Crystal record: Fe2BSb (P21)

The starting structure is that of FeSi (P2_13), with Si replaced by equal parts of B and Sb in one ordered arrangement.

VASP relaxed the cell in PBE, with PBE PAW potentials (B, Fe, Sb), a 520 eV cutoff, Gaussian smearing of 0.1 eV. That geometry also served for r2SCAN (VASP). A copy was also relaxed with the machine-learned potential MACE-MPA-0.

Computing times, on virtual CPUs of a shared server
Method | k-points | One run
PBE (VASP) | 7×7×9 | 2.6 min on 6 CPUs
r2SCAN (VASP) | 7×7×9 | 2.9 min on 16 CPUs
MACE-MPA-0 | n/a | under 1 s on 1 CPU
One run is the wall time to compute the 8-atom cell from scratch, at fixed geometry with those k-points, plus any analysis of its bands, orbitals and charges, which differs between methods.

The density of states is a broadened average over interpolated bands, and can be 20% or more from the value at the Fermi level itself. Bulk Fe2BSb was computed with parallel spins. At its relaxed geometry under PBE, one antiparallel start ends within 15 meV per magnetic atom, so the true order is left open. The k-mesh alone can make changes of about 3% in the density of states, so its trend here is hardly resolved.

Monoclinic, P21 (No. 4), with a = 4.078 Å, b = 5.024 Å, c = 5.466 Å, β = 94.7°
B 2a (0.370, 0.423, 0.007)
Fe 2a (0.339, 0.138, 0.756), 2a (0.131, 0.792, 0.040)
Sb 2a (0.786, 0.147, 0.439)

Property | PBE | MACE-MPA-0 | r2SCAN
Formation energy (eV/atom) | 0.191 | 0.173 | n/a
Spin moment per atom (μB) | 0.91 | n/a | 1.03
Volume per atom (Å³) | 13.95 | 13.90 | n/a
Bulk modulus (GPa) | n/a | 108 | n/a
Density of states at E_F (states/eV per atom) | 0.67 | n/a | 0.43

It has no band gap in PBE, and the states at the Fermi level are mainly Fe d.

At 0 K, MACE-MPA-0 finds it unstable, with imaginary vibration in a supercell of 64 atoms (down to 62i cm⁻¹). In PBE it is unstable against its elements.